Relaxed structures: NbWIrO9

One point defect at a time was put into NbWIrO9: Nb interstitial; W interstitial; H interstitial. The perfect cell has 36 atoms. Its lattice was held, and the atoms relaxed.

A neutral Nb interstitial in NbWIrO9 (P3), 36-atom cell, relaxed in r2SCAN:
{"group": "R3", "cell": {"a": 9.313, "c": 19.9}, "sites": [["Ir", "9b", 0.0131, 0.339, 0.1598], ["Nb", "3a", 0, 0, 0.0311], ["Nb", "3a", 0, 0, 0.187], ["Nb", "3a", 0, 0, 0.3779], ["Nb", "3a", 0, 0, 0.7322], ["O", "9b", 0.0154, 0.1757, 0.4374], ["O", "9b", 0.0222, 0.8421, 0.6643], ["O", "9b", 0.0302, 0.1866, 0.7798], ["O", "9b", 0.0317, 0.8485, 0.3202], ["O", "9b", 0.0439, 0.17, 0.1112], ["O", "9b", 0.0449, 0.8551, 0.9833], ["O", "9b", 0.1761, 0.3535, 0.5497], ["O", "9b", 0.1827, 0.8073, 0.2147], ["O", "9b", 0.207, 0.4248, 0.8781], ["W", "9b", 0.0008, 0.6876, 0.6067]]}

A neutral Nb interstitial in NbWIrO9 (P3), 36-atom cell, relaxed in PBEsol:
{"group": "R3", "cell": {"a": 9.3, "c": 19.893}, "sites": [["Ir", "9b", 0.0117, 0.3384, 0.1597], ["Nb", "3a", 0, 0, 0.0321], ["Nb", "3a", 0, 0, 0.1879], ["Nb", "3a", 0, 0, 0.3788], ["Nb", "3a", 0, 0, 0.7302], ["O", "9b", 0.014, 0.1752, 0.4371], ["O", "9b", 0.0192, 0.8409, 0.6641], ["O", "9b", 0.028, 0.1855, 0.7793], ["O", "9b", 0.0306, 0.8484, 0.3201], ["O", "9b", 0.0408, 0.1685, 0.1118], ["O", "9b", 0.0415, 0.853, 0.9842], ["O", "9b", 0.1753, 0.3521, 0.5494], ["O", "9b", 0.1828, 0.8094, 0.2144], ["O", "9b", 0.207, 0.4232, 0.8784], ["W", "9b", 0.0194, 0.6671, 0.2729]]}

A neutral W interstitial in NbWIrO9 (P3), 36-atom cell, relaxed in r2SCAN:
{"group": "R3", "cell": {"a": 9.313, "c": 19.9}, "sites": [["Ir", "9b", 0.0256, 0.6826, 0.836], ["Nb", "9b", 0.0429, 0.3577, 0.3867], ["O", "9b", 0.0035, 0.5368, 0.104], ["O", "9b", 0.0051, 0.1647, 0.6566], ["O", "9b", 0.033, 0.488, 0.4589], ["O", "9b", 0.0944, 0.8784, 0.1131], ["O", "9b", 0.164, 0.0264, 0.0083], ["O", "9b", 0.1738, 0.1583, 0.2324], ["O", "9b", 0.1775, 0.0272, 0.343], ["O", "9b", 0.1804, 0.6963, 0.5576], ["O", "9b", 0.182, 0.1499, 0.5434], ["W", "3a", 0, 0, 0.0786], ["W", "3a", 0, 0, 0.2885], ["W", "3a", 0, 0, 0.5894], ["W", "3a", 0, 0, 0.9337]]}

A neutral W interstitial in NbWIrO9 (P3), 36-atom cell, relaxed in PBEsol:
{"group": "R3", "cell": {"a": 9.3, "c": 19.893}, "sites": [["Ir", "9b", 0.0235, 0.6808, 0.836], ["Nb", "9b", 0.0402, 0.356, 0.3871], ["O", "9b", 0.0042, 0.534, 0.1049], ["O", "9b", 0.0046, 0.1648, 0.6571], ["O", "9b", 0.0311, 0.4904, 0.4578], ["O", "9b", 0.0962, 0.8779, 0.1127], ["O", "9b", 0.1639, 0.0258, 0.0082], ["O", "9b", 0.1732, 0.1587, 0.2317], ["O", "9b", 0.1774, 0.0258, 0.3422], ["O", "9b", 0.1782, 0.6934, 0.5575], ["O", "9b", 0.1814, 0.1518, 0.5442], ["W", "3a", 0, 0, 0.0786], ["W", "3a", 0, 0, 0.2873], ["W", "3a", 0, 0, 0.5916], ["W", "3a", 0, 0, 0.9342]]}

A neutral H interstitial in NbWIrO9 (P3), 36-atom cell, relaxed in r2SCAN:
37
Lattice="2.6884 4.6565 -6.6334 2.6884 -4.6565 -6.6334 -5.3769 0 -6.6334" pbc="T T T"
Ir -0.148 0.051 -16.552
O -0.094 -1.487 -15.51
O -1.438 0.791 -15.514
O 1.206 0.807 -15.482
O 2.634 -0.037 -13.257
O -1.26 2.292 -13.258
O -1.385 -2.326 -13.211
W -2.721 -1.558 -12.238
W 2.612 -1.528 -12.159
W -0.202 3.185 -12.101
O 1.259 -0.754 -11.053
O -2.775 -3.102 -11.008
O -1.413 -0.76 -11.035
O 3.925 -0.732 -10.999
O -0.084 1.558 -10.999
O -1.475 3.898 -11.023
Ir -0.074 0.001 -9.971
O 1.335 -3.88 -8.911
O -0.064 -1.515 -8.914
O -4.1 0.757 -8.93
O -1.395 0.752 -8.896
O 1.232 0.778 -8.874
O 2.646 3.152 -8.881
Nb -0.011 -3.177 -7.85
Nb -2.7 1.562 -7.765
Nb 2.558 1.584 -7.736
O 1.348 -2.345 -6.629
O -2.764 -0.022 -6.578
O 2.633 -0.019 -6.6
O -1.341 2.322 -6.619
O 1.329 2.383 -6.532
O -1.205 -2.224 -6.383
H -0.494 -1.956 -5.781
O 1.242 -0.803 -4.447
O -0.053 1.546 -4.414
O -1.433 -0.742 -4.343
Ir -0.019 -0.007 -3.354

A neutral H interstitial in NbWIrO9 (P3), 36-atom cell, relaxed in PBEsol:
37
Lattice="2.6846 4.6498 -6.631 2.6846 -4.6498 -6.631 -5.3691 0 -6.631" pbc="T T T"
Ir -0.138 0.039 -16.546
O -0.092 -1.493 -15.501
O -1.432 0.787 -15.506
O 1.209 0.797 -15.481
O 2.62 -0.031 -13.251
O -1.268 2.292 -13.255
O -1.39 -2.319 -13.213
O 1.336 -2.334 -13.241
W -2.722 -1.559 -12.21
W 2.608 -1.529 -12.159
W -0.187 3.17 -12.085
O -2.77 -3.1 -11.007
O -1.408 -0.761 -11.029
O 1.256 -0.752 -11.044
O 3.924 -0.736 -10.995
O -0.085 1.558 -11
O -1.476 3.889 -11.012
Ir -0.07 0.002 -9.96
O 1.332 -3.884 -8.906
O -0.059 -1.523 -8.912
O -1.387 0.748 -8.888
O -4.087 0.752 -8.922
O 1.233 0.774 -8.872
O 2.639 3.144 -8.883
Nb -0.009 -3.165 -7.84
Nb -2.713 1.548 -7.75
Nb 2.574 1.569 -7.723
O 1.334 -2.34 -6.626
O -2.771 -0.016 -6.572
O 2.622 -0.016 -6.595
O 1.32 2.378 -6.54
O -1.207 -2.201 -6.405
H -0.472 -1.874 -5.837
O 1.243 -0.801 -4.442
O -1.434 -0.745 -4.35
O -0.052 1.54 -4.405
Ir -0.024 -0.008 -3.346
